Relaxed structures: CrTiZrN3

One point defect at a time was put into CrTiZrN3: N vacancy (next to 3 Ti and 3 Zr); Ti-on-Cr antisite; Ti-on-Zr antisite. The perfect cell has 24 atoms. Its lattice was held, and the atoms relaxed.

A neutral N vacancy (next to 3 Ti and 3 Zr) in CrTiZrN3 (P3m1), 24-atom cell, spin-polarized, relaxed in PBE (VASP):
{"group": "P3m1", "cell": {"a": 6.191, "c": 7.347}, "sites": [["Cr", "1a", 0, 0, 0.4905], ["Cr", "3d", 0.5005, 0.0009, 0.4922], ["N", "1b", "1/3", "2/3", 0.3388], ["N", "1c", "2/3", "1/3", 0.643], ["N", "3d", 0.1674, 0.3347, 0.6425], ["N", "3d", 0.3298, 0.1649, 0.3385], ["N", "3d", 0.5006, 0.0013, 0.0165], ["Ti", "1c", "2/3", "1/3", 0.1755], ["Ti", "3d", 0.1735, 0.3469, 0.1851], ["Zr", "1b", "1/3", "2/3", 0.833], ["Zr", "3d", 0.3364, 0.1682, 0.8262]]}

A neutral Ti-on-Cr antisite in CrTiZrN3 (P3m1), 24-atom cell, spin-polarized, relaxed in PBE (VASP):
{"group": "P3m1", "cell": {"a": 6.191, "c": 7.347}, "sites": [["Cr", "3d", 0.3336, 0.1668, 0.4936], ["N", "1a", 0, 0, 0.6425], ["N", "1b", "1/3", "2/3", 0.0163], ["N", "1c", "2/3", "1/3", 0.3419], ["N", "3d", 0.1654, 0.3308, 0.338], ["N", "3d", 0.3327, 0.1664, 0.0161], ["N", "3d", 0.5005, 0.001, 0.6463], ["Ti", "1a", 0, 0, 0.1832], ["Ti", "1b", "1/3", "2/3", 0.4874], ["Ti", "3d", 0.5025, 0.005, 0.1739], ["Zr", "1c", "2/3", "1/3", 0.8287], ["Zr", "3d", 0.1661, 0.3322, 0.8321]]}

A neutral Ti-on-Zr antisite in CrTiZrN3 (P3m1), 24-atom cell, spin-polarized, relaxed in PBE (VASP):
{"group": "P3m1", "cell": {"a": 6.191, "c": 7.347}, "sites": [["Cr", "1c", "2/3", "1/3", 0.49], ["Cr", "3d", 0.1657, 0.3314, 0.4934], ["N", "1a", 0, 0, 0.3406], ["N", "1b", "1/3", "2/3", 0.6425], ["N", "1c", "2/3", "1/3", 0.014], ["N", "3d", 0.1633, 0.3265, 0.0109], ["N", "3d", 0.3231, 0.1615, 0.6495], ["N", "3d", 0.5006, 0.0012, 0.3415], ["Ti", "1a", 0, 0, 0.8354], ["Ti", "1b", "1/3", "2/3", 0.1804], ["Ti", "3d", 0.3298, 0.1649, 0.1765], ["Zr", "3d", 0, 0.5, 0.8272]]}
